Relaxed structures: KZnAs

In KZnAs, every K atom was replaced by Rb or Cs. Each began in the structure of KZnAs, and the atoms and the lattice relaxed within its symmetry.

KZnAs (P63/mmc), relaxed in GAM (VASP):
{"group": "P6_3/mmc", "cell": {"a": 4.337, "c": 10.59}, "sites": [["As", "2d", "1/3", "2/3", 0.75], ["K", "2a", 0, 0, 0], ["Zn", "2c", "1/3", "2/3", 0.25]]}

KZnAs (P63/mmc), relaxed in r2SCAN+D3(BJ) (GPAW):
{"group": "P6_3/mmc", "cell": {"a": 4.182, "c": 10.061}, "sites": [["As", "2d", "1/3", "2/3", 0.75], ["K", "2a", 0, 0, 0], ["Zn", "2c", "1/3", "2/3", 0.25]]}

KZnAs (P63/mmc), relaxed in r2SCANh (VASP):
{"group": "P6_3/mmc", "cell": {"a": 4.207, "c": 10.231}, "sites": [["As", "2d", "1/3", "2/3", 0.75], ["K", "2a", 0, 0, 0], ["Zn", "2c", "1/3", "2/3", 0.25]]}

KZnAs (P63/mmc), relaxed in vdW-DF-cx (SIESTA):
{"group": "P6_3/mmc", "cell": {"a": 4.241, "c": 9.906}, "sites": [["As", "2d", "1/3", "2/3", 0.75], ["K", "2a", 0, 0, 0], ["Zn", "2c", "1/3", "2/3", 0.25]]}

RbZnAs (P63/mmc), relaxed in PBEsol (Quantum ESPRESSO):
{"group": "P6_3/mmc", "cell": {"a": 4.215, "c": 10.785}, "sites": [["As", "2d", "1/3", "2/3", 0.75], ["Rb", "2a", 0, 0, 0], ["Zn", "2c", "1/3", "2/3", 0.25]]}

RbZnAs (P63/mmc), relaxed in GAM (VASP):
{"group": "P6_3/mmc", "cell": {"a": 4.368, "c": 11.237}, "sites": [["As", "2d", "1/3", "2/3", 0.75], ["Rb", "2a", 0, 0, 0], ["Zn", "2c", "1/3", "2/3", 0.25]]}

RbZnAs (P63/mmc), relaxed in r2SCAN+D3(BJ) (GPAW):
{"group": "P6_3/mmc", "cell": {"a": 4.205, "c": 10.823}, "sites": [["As", "2d", "1/3", "2/3", 0.75], ["Rb", "2a", 0, 0, 0], ["Zn", "2c", "1/3", "2/3", 0.25]]}

RbZnAs (P63/mmc), relaxed in r2SCANh (VASP):
{"group": "P6_3/mmc", "cell": {"a": 4.228, "c": 10.971}, "sites": [["As", "2d", "1/3", "2/3", 0.75], ["Rb", "2a", 0, 0, 0], ["Zn", "2c", "1/3", "2/3", 0.25]]}

RbZnAs (P63/mmc), relaxed in vdW-DF-cx (SIESTA):
{"group": "P6_3/mmc", "cell": {"a": 4.259, "c": 10.561}, "sites": [["As", "2d", "1/3", "2/3", 0.75], ["Rb", "2a", 0, 0, 0], ["Zn", "2c", "1/3", "2/3", 0.25]]}

CsZnAs (P63/mmc), relaxed in PBEsol (Quantum ESPRESSO):
{"group": "P6_3/mmc", "cell": {"a": 4.226, "c": 11.528}, "sites": [["As", "2d", "1/3", "2/3", 0.75], ["Cs", "2a", 0, 0, 0], ["Zn", "2c", "1/3", "2/3", 0.25]]}

CsZnAs (P63/mmc), relaxed in LDA (GPAW):
{"group": "P6_3/mmc", "cell": {"a": 4.165, "c": 11.397}, "sites": [["As", "2d", "1/3", "2/3", 0.75], ["Cs", "2a", 0, 0, 0], ["Zn", "2c", "1/3", "2/3", 0.25]]}

CsZnAs (P63/mmc), relaxed in GAM (VASP):
{"group": "P6_3/mmc", "cell": {"a": 4.411, "c": 12.142}, "sites": [["As", "2d", "1/3", "2/3", 0.75], ["Cs", "2a", 0, 0, 0], ["Zn", "2c", "1/3", "2/3", 0.25]]}

CsZnAs (P63/mmc), relaxed in r2SCAN+D3(BJ) (GPAW):
{"group": "P6_3/mmc", "cell": {"a": 4.218, "c": 11.711}, "sites": [["As", "2d", "1/3", "2/3", 0.75], ["Cs", "2a", 0, 0, 0], ["Zn", "2c", "1/3", "2/3", 0.25]]}

CsZnAs (P63/mmc), relaxed in r2SCANh (VASP):
{"group": "P6_3/mmc", "cell": {"a": 4.243, "c": 11.812}, "sites": [["As", "2d", "1/3", "2/3", 0.75], ["Cs", "2a", 0, 0, 0], ["Zn", "2c", "1/3", "2/3", 0.25]]}

CsZnAs (P63/mmc), relaxed in vdW-DF-cx (SIESTA):
{"group": "P6_3/mmc", "cell": {"a": 4.268, "c": 11.314}, "sites": [["As", "2d", "1/3", "2/3", 0.75], ["Cs", "2a", 0, 0, 0], ["Zn", "2c", "1/3", "2/3", 0.25]]}

RbZnAs (P63/mmc), held on the lattice of KZnAs, relaxed in HSE06 (VASP):
{"group": "P6_3/mmc", "cell": {"a": 4.239, "c": 10.354}, "sites": [["As", "2d", "1/3", "2/3", 0.75], ["Rb", "2a", 0, 0, 0], ["Zn", "2c", "1/3", "2/3", 0.25]]}

RbZnAs (P63/mmc), held on the lattice of KZnAs, relaxed in PBEsol (Quantum ESPRESSO):
{"group": "P6_3/mmc", "cell": {"a": 4.191, "c": 10.099}, "sites": [["As", "2d", "1/3", "2/3", 0.75], ["Rb", "2a", 0, 0, 0], ["Zn", "2c", "1/3", "2/3", 0.25]]}

RbZnAs (P63/mmc), held on the lattice of KZnAs, relaxed in r2SCAN (VASP):
{"group": "P6_3/mmc", "cell": {"a": 4.21, "c": 10.25}, "sites": [["As", "2d", "1/3", "2/3", 0.75], ["Rb", "2a", 0, 0, 0], ["Zn", "2c", "1/3", "2/3", 0.25]]}

RbZnAs (P63/mmc), held on the lattice of KZnAs, relaxed in LDA (GPAW):
{"group": "P6_3/mmc", "cell": {"a": 4.136, "c": 9.89}, "sites": [["As", "2d", "1/3", "2/3", 0.75], ["Rb", "2a", 0, 0, 0], ["Zn", "2c", "1/3", "2/3", 0.25]]}

RbZnAs (P63/mmc), held on the lattice of KZnAs, relaxed in GAM (VASP):
{"group": "P6_3/mmc", "cell": {"a": 4.337, "c": 10.59}, "sites": [["As", "2d", "1/3", "2/3", 0.75], ["Rb", "2a", 0, 0, 0], ["Zn", "2c", "1/3", "2/3", 0.25]]}

RbZnAs (P63/mmc), held on the lattice of KZnAs, relaxed in r2SCAN+D3(BJ) (GPAW):
{"group": "P6_3/mmc", "cell": {"a": 4.182, "c": 10.061}, "sites": [["As", "2d", "1/3", "2/3", 0.75], ["Rb", "2a", 0, 0, 0], ["Zn", "2c", "1/3", "2/3", 0.25]]}

RbZnAs (P63/mmc), held on the lattice of KZnAs, relaxed in r2SCANh (VASP):
{"group": "P6_3/mmc", "cell": {"a": 4.207, "c": 10.231}, "sites": [["As", "2d", "1/3", "2/3", 0.75], ["Rb", "2a", 0, 0, 0], ["Zn", "2c", "1/3", "2/3", 0.25]]}

RbZnAs (P63/mmc), held on the lattice of KZnAs, relaxed in vdW-DF-cx (SIESTA):
{"group": "P6_3/mmc", "cell": {"a": 4.241, "c": 9.906}, "sites": [["As", "2d", "1/3", "2/3", 0.75], ["Rb", "2a", 0, 0, 0], ["Zn", "2c", "1/3", "2/3", 0.25]]}
